Relaxed structures: LiGaSe2

Films of LiGaSe2 with (110) faces were cut to different thicknesses. Each has the bulk's composition, and bare surfaces. The in-plane lattice was held at the bulk's, and all atoms relaxed.

The (110) surface of LiGaSe2 (I-42d), 4.2 Å film, relaxed in r2SCAN (VASP):
8
Lattice="6.8198 -0.0079 0 -1.7512 6.5911 0 0 0 15.2163" pbc="T T F"
Se 5.865 0.814 6.395
Se 0.745 4.727 6.463
Li 5.775 3.116 7.425
Ga -0.981 6.154 7.6
Ga 2.428 6.15 7.616
Li 2.366 3.12 7.791
Se 2.456 0.818 8.822
Se 4.155 4.723 8.753

The (110) surface of LiGaSe2 (I-42d), 4.2 Å film, relaxed in PBEsol (GPAW):
8
Lattice="6.8136 -0.0027 0 -1.7446 6.5865 0 0 0 15.2163" pbc="T T F"
Se 5.87 0.82 6.378
Se 0.744 4.729 6.446
Li 5.762 3.113 7.447
Ga 2.436 6.15 7.611
Ga -0.971 6.151 7.606
Li 2.355 3.114 7.77
Se 2.463 0.822 8.838
Se 4.151 4.728 8.77

The (110) surface of LiGaSe2 (I-42d), 6.2 Å film, relaxed in r2SCAN (VASP):
12
Lattice="6.8198 -0.0079 0 -1.7512 6.5911 0 0 0 17.2954" pbc="T T F"
Se 1.471 4.145 6.304
Se 5.664 0.701 6.598
Li -0.863 3.32 6.691
Ga 1.816 6.252 7.025
Se 2.21 0.892 8.533
Ga 6.759 0.039 8.648
Li 2.321 3.456 8.648
Se 4.772 4.218 8.762
Ga -0.511 3.23 10.27
Li 1.638 6.568 10.605
Se 5.839 0.928 10.698
Se 1.438 4.101 10.992

The (110) surface of LiGaSe2 (I-42d), 6.2 Å film, relaxed in PBEsol (GPAW):
12
Lattice="6.8136 -0.0027 0 -1.7446 6.5865 0 0 0 17.2954" pbc="T T F"
Se 1.483 4.111 6.298
Se 5.67 0.702 6.578
Li -0.867 3.32 6.726
Ga 1.822 6.239 7.027
Se 2.205 0.917 8.523
Ga 6.746 0.049 8.648
Li 2.292 3.479 8.648
Se 4.747 4.218 8.772
Ga -0.496 3.227 10.268
Li 1.638 6.573 10.57
Se 5.84 0.923 10.717
Se 1.474 4.099 10.997

The (110) surface of LiGaSe2 (I-42d), 8.3 Å film, relaxed in r2SCAN (VASP):
16
Lattice="6.8198 -0.0079 0 -1.7512 6.5911 0 0 0 19.3746" pbc="T T F"
Se 1.506 4.208 6.211
Se 5.677 0.729 6.605
Li -0.742 3.317 6.786
Ga 1.841 6.264 7.078
Li 2.427 3.378 8.421
Ga 6.769 0.053 8.635
Se 2.247 0.846 8.649
Se 4.835 4.239 8.75
Se 5.711 0.943 10.624
Ga 5.893 3.348 10.74
Se 1.371 4.141 10.726
Li 3.302 0.082 10.953
Ga 2.717 2.969 12.297
Li 0.134 0.021 12.588
Se 4.802 4.025 12.77
Se 2.381 0.913 13.163

The (110) surface of LiGaSe2 (I-42d), 8.3 Å film, relaxed in PBEsol (GPAW):
16
Lattice="6.8136 -0.0027 0 -1.7446 6.5865 0 0 0 19.3746" pbc="T T F"
Se 1.513 4.194 6.19
Se 5.691 0.732 6.58
Li -0.751 3.319 6.788
Ga 1.859 6.255 7.096
Li 2.409 3.379 8.406
Ga 6.764 0.067 8.633
Se 2.258 0.853 8.681
Se 4.812 4.242 8.75
Se 5.684 0.949 10.625
Ga 5.892 3.361 10.742
Se 1.385 4.146 10.693
Li 3.281 0.086 10.968
Ga 2.732 2.962 12.278
Li 0.122 0.025 12.586
Se 4.819 4.025 12.795
Se 2.385 0.901 13.184

The (110) surface of LiGaSe2 (I-42d), 10.4 Å film, relaxed in r2SCAN (VASP):
20
Lattice="6.8198 -0.0079 0 -1.7512 6.5911 0 0 0 21.4537" pbc="T T F"
Se 1.527 4.159 6.218
Se 5.683 0.718 6.649
Li -0.742 3.313 6.785
Ga 1.85 6.228 7.053
Li 2.426 3.361 8.461
Se 2.241 0.84 8.581
Ga 6.768 0.035 8.684
Se 4.83 4.221 8.751
Li 3.357 0.036 10.727
Se 5.766 0.916 10.71
Ga 5.887 3.331 10.727
Se 1.372 4.074 10.743
Se 4.757 4.126 12.703
Ga 2.479 3.33 12.77
Se 2.295 0.91 12.872
Li 6.725 0.079 12.993
Ga 2.055 6.494 14.401
Li 5.962 3.154 14.668
Se 1.541 4.204 14.805
Se 5.723 0.744 15.236

The (110) surface of LiGaSe2 (I-42d), 10.4 Å film, relaxed in PBEsol (GPAW):
20
Lattice="6.8136 -0.0027 0 -1.7446 6.5865 0 0 0 21.4537" pbc="T T F"
Se 1.538 4.142 6.194
Se 5.699 0.719 6.629
Li -0.743 3.308 6.78
Ga 1.863 6.222 7.056
Li 2.405 3.376 8.45
Se 2.248 0.855 8.593
Ga 6.764 0.044 8.687
Se 4.81 4.218 8.742
Li 3.354 0.039 10.727
Se 5.758 0.915 10.725
Ga 5.879 3.338 10.727
Se 1.377 4.078 10.729
Se 4.756 4.147 12.712
Ga 2.477 3.328 12.766
Se 2.283 0.9 12.86
Li 6.699 0.101 13.004
Ga 2.065 6.484 14.398
Li 5.96 3.162 14.673
Se 1.552 4.185 14.825
Se 5.737 0.743 15.26
